Crystal record: Ti4V3Mn5 (Amm2)

The starting structure is Materials Project mp-1217201.

VASP relaxed the atoms and the lattice in PBE, with PBE PAW potentials (Ti_pv, V_pv, Mn_pv), a 520 eV cutoff, Gaussian smearing of 0.1 eV and 4×6×6 k-points along the computed cell's own vectors. The spins are collinear and spin–orbit coupling is left out, so no moment has an orbital part. An atom's moment is the part within a sphere round it, so the atoms' moments needn't add up to the cell's.

Computing times, on virtual CPUs of a shared server
Method | k-points | Work | Runs | Total CPU time
PBE (VASP) | 4×6×6 | 1 cell of 12 atoms, relaxed | 6 | 16 h
A total includes any relaxation, mostly from another method's geometry, and further runs for band edges, spin states, other properties or references, whose cells and meshes can differ.

The PBE formation energy is against the pure elements, each relaxed by the same method, and has no fitted corrections. In a test on known compounds, such values lay typically 0.05 eV per atom from measured enthalpies, and over 0.18 in one case of ten. It doesn't show whether the crystal is stable against other compounds.

The crystal is orthorhombic (Amm2). Its 12-atom cell in JSON:
{"lattice_angstrom": [[7.8845, 0.0, 0.0], [0.0, 2.4279, 4.2167], [0.0, -2.4279, 4.2167]], "species": ["Ti", "Ti", "Ti", "Ti", "V", "V", "V", "Mn", "Mn", "Mn", "Mn", "Mn"], "fractional": [[0.6908, 0.666, 0.666], [0.816, 0.3336, 0.3336], [0.184, 0.3336, 0.3336], [0.3092, 0.666, 0.666], [0.7574, 0.9963, 0.9963], [0.2426, 0.9963, 0.9963], [0.5, 0.1734, 0.1734], [0.5, 0.6606, 0.1742], [0.5, 0.1742, 0.6606], [0.0, 0.8261, 0.8261], [0.0, 0.3472, 0.8266], [0.0, 0.8266, 0.3472]]}

Spin moments in μB, in the same order of atoms:
PBE: 0.00 0.00 0.00 0.00 0.00 0.00 0.00 0.00 0.00 0.00 0.00 0.00

Net spin moment of the 12-atom cell: PBE gives 0.00 μB
Formation energy: PBE gives −0.225 eV/atom
Volume: PBE gives 13.45 Å³ per atom

In PBE the state given has no atom with a moment of 0.1 μB or more, and no gap or one of under 0.1 eV. Its spins started with sizes of 2.5 μB on V and 4 μB on Mn. The crystal was first relaxed from a start with parallel spins, and two other patterns of signs were then tried at that geometry. Both ended with much the same moments as the first. An order that wasn't tried may lie lower. The relaxation kept the symmetry of the atoms and their starting spins. Any distortions of under 0.02 Å were then averaged out.